Computed properties of Th2S2SeH2 (R-3m)

The starting structure is a calculated one from the Alexandria database (agm004550237).

Our DFT code relaxed the cell in r2SCAN+D3(BJ), with our DFT code's soft PAW datasets, plane waves to 500 eV, Gaussian smearing of 0.02 eV. That geometry also served for the hybrid HSE06+D3(BJ) (our DFT code). A copy was also relaxed with rVV10 (our DFT code) and the machine-learned potential PET-OMat-S+D3(BJ).

Computing times, on virtual CPUs of a shared Intel Xeon server
Method | k-points | One run
r2SCAN+D3(BJ) (our DFT code) | 8×8×8 | 63 s on 1 CPU
rVV10 (our DFT code) | 8×8×8 | 42 s on 1 CPU
r2SCAN+rVV10 (VASP) | 8×8×8 | not given
TASK (VASP) | 8×8×8 | not given
HSE06+D3(BJ) (our DFT code) | 4×4×4 | 62 s on 1 CPU
HSEsol (our DFT code) | 4×4×4 | 59 s on 1 CPU
PET-OMat-S+D3(BJ) | n/a | under 1 s on 1 CPU
One run is the wall time to compute the 7-atom cell from scratch, at fixed geometry with those k-points, plus any analysis of its bands, orbitals and charges, which differs between methods. Semilocal runs correct the energies, forces and stresses of HSE06+D3(BJ) (our DFT code) and HSEsol (our DFT code) for a coarse k-mesh, and a single run's time leaves them out.

Spin-orbit coupling is left out of the properties listed below, though the crystal holds Th. The formation energy's elemental references include the S8 molecule. The HSE06+D3(BJ) k-mesh is coarse, which can put its gap about 0.05 eV off.

Property | r2SCAN+D3(BJ) | HSE06+D3(BJ) | rVV10 | PET-OMat-S+D3(BJ)
Band gap (eV) | 2.97 | 3.52 | 2.53 | n/a
Formation energy (eV/atom) | −1.713 | n/a | −1.531 | −1.527
Volume per atom (Å³) | 20.46 | n/a | 20.91 | 19.85
Bulk modulus (GPa) | n/a | n/a | 50 | 52
Harmonic-mean electron mass (m_e) | 0.760 | 0.617 | 0.815 | n/a
Shear modulus (GPa) | n/a | n/a | 27 | 30
Highest TO phonon at Γ (cm⁻¹) | n/a | n/a | 1071 | 1124

In r2SCAN+D3(BJ) the valence edge is mainly S p; the conduction edge is mainly Th f and Th d.

At 0 K, rVV10 finds no imaginary vibration at the zone centre.

The crystal is trigonal (R-3m). Its primitive cell in extended XYZ format, in Å:
7
Lattice="-4.0203 0 0 2.0102 -3.4817 0 2.0102 1.1606 10.2334" pbc="T T T"
H -2.01 -1.161 1.913
H 2.01 -1.161 8.32
S 0 0 3.627
S 0 -2.321 6.606
Se 0 0 0
Th 0 0 8.116
Th 0 -2.321 2.117